Relaxed structures: BaOsO3

One point defect at a time was put into BaOsO3: Ba vacancy; Os vacancy. The perfect cell has 35 atoms. Its lattice was held, and the atoms relaxed.

BaOsO3 (Pm-3m), spin-polarized, relaxed in PBEsol (Quantum ESPRESSO) (doubtful):
{"group": "Pm-3m", "cell": {"a": 3.996}, "sites": [["Ba", "1a", 0, 0, 0], ["O", "3c", 0, 0.5, 0.5], ["Os", "1b", 0.5, 0.5, 0.5]]}

BaOsO3 (Pm-3m), spin-polarized, relaxed in LDA (our DFT code) (doubtful):
{"group": "Pm-3m", "cell": {"a": 3.953}, "sites": [["Ba", "1a", 0, 0, 0], ["O", "3c", 0, 0.5, 0.5], ["Os", "1b", 0.5, 0.5, 0.5]]}

A neutral Ba vacancy in BaOsO3 (Pm-3m), 35-atom cell, spin-polarized, relaxed in r2SCAN (our DFT code):
{"group": "R-3", "cell": {"a": 15.073, "c": 6.977}, "sites": [["Ba", "18f", 0.0461, 0.2355, 0.6704], ["O", "9e", 0, 0.5, 0], ["O", "18f", 0.0235, 0.1209, 0.3403], ["O", "18f", 0.024, 0.6193, 0.3324], ["O", "18f", 0.0732, 0.8542, 0.0001], ["Os", "3b", 0, 0, 0.5], ["Os", "18f", 0.0469, 0.2353, 0.1651]]}

A neutral Ba vacancy in BaOsO3 (Pm-3m), 35-atom cell, spin-polarized, relaxed in PBEsol (Quantum ESPRESSO) (doubtful):
{"group": "R-3", "cell": {"a": 14.952, "c": 6.921}, "sites": [["Ba", "18f", 0.0462, 0.2358, 0.669], ["O", "9e", 0, 0.5, 0], ["O", "18f", 0.0241, 0.1209, 0.3403], ["O", "18f", 0.0242, 0.6197, 0.3327], ["O", "18f", 0.073, 0.8548, 0.9993], ["Os", "3b", 0, 0, 0.5], ["Os", "18f", 0.0469, 0.2347, 0.164]]}

A neutral Ba vacancy in BaOsO3 (Pm-3m), 35-atom cell, spin-polarized, relaxed in LDA (our DFT code) (doubtful):
{"group": "R-3", "cell": {"a": 14.791, "c": 6.847}, "sites": [["Ba", "18f", 0.0461, 0.2356, 0.6692], ["O", "9e", 0, 0.5, 0], ["O", "18f", 0.0242, 0.6199, 0.3325], ["O", "18f", 0.0243, 0.1211, 0.3407], ["O", "18f", 0.0731, 0.8547, 0.9992], ["Os", "3b", 0, 0, 0.5], ["Os", "18f", 0.0469, 0.235, 0.164]]}

A neutral Os vacancy in BaOsO3 (Pm-3m), 35-atom cell, spin-polarized, relaxed in r2SCAN (our DFT code):
{"group": "R-3", "cell": {"a": 15.073, "c": 6.977}, "sites": [["Ba", "3a", 0, 0, 0], ["Ba", "18f", 0.0457, 0.2273, 0.6601], ["O", "9e", 0, 0.5, 0], ["O", "18f", 0.0254, 0.6216, 0.3438], ["O", "18f", 0.0269, 0.1303, 0.3148], ["O", "18f", 0.0705, 0.8527, 0.0007], ["Os", "18f", 0.0484, 0.2403, 0.1623]]}

A neutral Os vacancy in BaOsO3 (Pm-3m), 35-atom cell, spin-polarized, relaxed in PBEsol (Quantum ESPRESSO) (doubtful):
{"group": "R-3", "cell": {"a": 14.952, "c": 6.921}, "sites": [["Ba", "3a", 0, 0, 0], ["Ba", "18f", 0.0446, 0.2249, 0.6579], ["O", "9e", 0, 0.5, 0], ["O", "18f", 0.0253, 0.6227, 0.3458], ["O", "18f", 0.0258, 0.1291, 0.3124], ["O", "18f", 0.0733, 0.8535, 0.0006], ["Os", "18f", 0.0477, 0.2417, 0.1586]]}

A neutral Os vacancy in BaOsO3 (Pm-3m), 35-atom cell, spin-polarized, relaxed in LDA (our DFT code) (doubtful):
{"group": "R-3", "cell": {"a": 14.791, "c": 6.847}, "sites": [["Ba", "3a", 0, 0, 0], ["Ba", "18f", 0.0445, 0.2241, 0.6576], ["O", "9e", 0, 0.5, 0], ["O", "18f", 0.0255, 0.6226, 0.3452], ["O", "18f", 0.0257, 0.1284, 0.3134], ["O", "18f", 0.0729, 0.8536, 0.0006], ["Os", "18f", 0.048, 0.2416, 0.1587]]}
